Relaxed structures: Ti3GaC

One point defect at a time was put into Ti3GaC: C vacancy; Ga vacancy; Ga interstitial. The perfect cell has 40 atoms. Its lattice was held, and the atoms relaxed.

A neutral C vacancy in Ti3GaC (Pm-3m), 40-atom cell, relaxed in r2SCAN:
{"group": "Pm-3m", "cell": {"a": 8.292}, "sites": [["C", "1b", 0.5, 0.5, 0.5], ["C", "3c", 0, 0.5, 0.5], ["C", "3d", 0, 0, 0.5], ["Ga", "8g", 0.2485, 0.2485, 0.2485], ["Ti", "6e", 0, 0, 0.2434], ["Ti", "6f", 0.2488, 0.5, 0.5], ["Ti", "12h", 0, 0.2495, 0.5]]}

A neutral C vacancy in Ti3GaC (Pm-3m), 40-atom cell, relaxed in PBEsol:
{"group": "Pm-3m", "cell": {"a": 8.235}, "sites": [["C", "1b", 0.5, 0.5, 0.5], ["C", "3c", 0, 0.5, 0.5], ["C", "3d", 0, 0, 0.5], ["Ga", "8g", 0.2489, 0.2489, 0.2489], ["Ti", "6e", 0, 0, 0.2443], ["Ti", "6f", 0.2489, 0.5, 0.5], ["Ti", "12h", 0, 0.2496, 0.5]]}

A neutral C vacancy in Ti3GaC (Pm-3m), 40-atom cell, relaxed in r2SCAN+SOC:
{"group": "Pm-3m", "cell": {"a": 8.292}, "sites": [["C", "1b", 0.5, 0.5, 0.5], ["C", "3c", 0, 0.5, 0.5], ["C", "3d", 0, 0, 0.5], ["Ga", "8g", 0.2485, 0.2485, 0.2485], ["Ti", "6e", 0, 0, 0.2433], ["Ti", "6f", 0.2487, 0.5, 0.5], ["Ti", "12h", 0, 0.2496, 0.5]]}

A neutral Ga vacancy in Ti3GaC (Pm-3m), 40-atom cell, relaxed in r2SCAN:
{"group": "Pm-3m", "cell": {"a": 8.292}, "sites": [["C", "8g", 0.248, 0.248, 0.248], ["Ga", "1b", 0.5, 0.5, 0.5], ["Ga", "3c", 0, 0.5, 0.5], ["Ga", "3d", 0, 0, 0.5], ["Ti", "12i", 0, 0.255, 0.255], ["Ti", "12j", 0.2535, 0.2535, 0.5]]}

A neutral Ga vacancy in Ti3GaC (Pm-3m), 40-atom cell, relaxed in PBEsol:
{"group": "Pm-3m", "cell": {"a": 8.235}, "sites": [["C", "8g", 0.2484, 0.2484, 0.2484], ["Ga", "1b", 0.5, 0.5, 0.5], ["Ga", "3c", 0, 0.5, 0.5], ["Ga", "3d", 0, 0, 0.5], ["Ti", "12i", 0, 0.2543, 0.2543], ["Ti", "12j", 0.2528, 0.2528, 0.5]]}

A neutral Ga vacancy in Ti3GaC (Pm-3m), 40-atom cell, relaxed in r2SCAN+SOC:
{"group": "Pm-3m", "cell": {"a": 8.292}, "sites": [["C", "8g", 0.248, 0.248, 0.248], ["Ga", "1b", 0.5, 0.5, 0.5], ["Ga", "3c", 0, 0.5, 0.5], ["Ga", "3d", 0, 0, 0.5], ["Ti", "12i", 0, 0.2548, 0.2548], ["Ti", "12j", 0.2535, 0.2535, 0.5]]}

A neutral Ga interstitial in Ti3GaC (Pm-3m), 40-atom cell, relaxed in r2SCAN:
{"group": "P4/mmm", "cell": {"a": 8.292, "c": 8.292}, "sites": [["C", "4j", 0.2528, 0.2528, 0], ["C", "4k", 0.2508, 0.2508, 0.5], ["Ga", "1a", 0, 0, 0], ["Ga", "2g", 0, 0, 0.2937], ["Ga", "2h", 0.5, 0.5, 0.2553], ["Ga", "4i", 0, 0.5, 0.2567], ["Ti", "4l", 0, 0.2816, 0], ["Ti", "4m", 0, 0.2586, 0.5], ["Ti", "4n", 0.2629, 0.5, 0], ["Ti", "4o", 0.2528, 0.5, 0.5], ["Ti", "8r", 0.2531, 0.2531, 0.251]]}

A neutral Ga interstitial in Ti3GaC (Pm-3m), 40-atom cell, relaxed in PBEsol:
{"group": "P4/mmm", "cell": {"a": 8.235, "c": 8.235}, "sites": [["C", "4j", 0.2523, 0.2523, 0], ["C", "4k", 0.2505, 0.2505, 0.5], ["Ga", "1a", 0, 0, 0], ["Ga", "2g", 0, 0, 0.2958], ["Ga", "2h", 0.5, 0.5, 0.2555], ["Ga", "4i", 0, 0.5, 0.2571], ["Ti", "4l", 0, 0.2837, 0], ["Ti", "4m", 0, 0.2593, 0.5], ["Ti", "4n", 0.2631, 0.5, 0], ["Ti", "4o", 0.2532, 0.5, 0.5], ["Ti", "8r", 0.2533, 0.2533, 0.2509]]}

A neutral Ga interstitial in Ti3GaC (Pm-3m), 40-atom cell, relaxed in r2SCAN+SOC:
{"group": "P4/mmm", "cell": {"a": 8.292, "c": 8.292}, "sites": [["C", "4j", 0.2529, 0.2529, 0], ["C", "4k", 0.2508, 0.2508, 0.5], ["Ga", "1a", 0, 0, 0], ["Ga", "2g", 0, 0, 0.2936], ["Ga", "2h", 0.5, 0.5, 0.2556], ["Ga", "4i", 0, 0.5, 0.2567], ["Ti", "4l", 0, 0.2817, 0], ["Ti", "4m", 0, 0.2584, 0.5], ["Ti", "4n", 0.2631, 0.5, 0], ["Ti", "4o", 0.2524, 0.5, 0.5], ["Ti", "8r", 0.2529, 0.2529, 0.251]]}
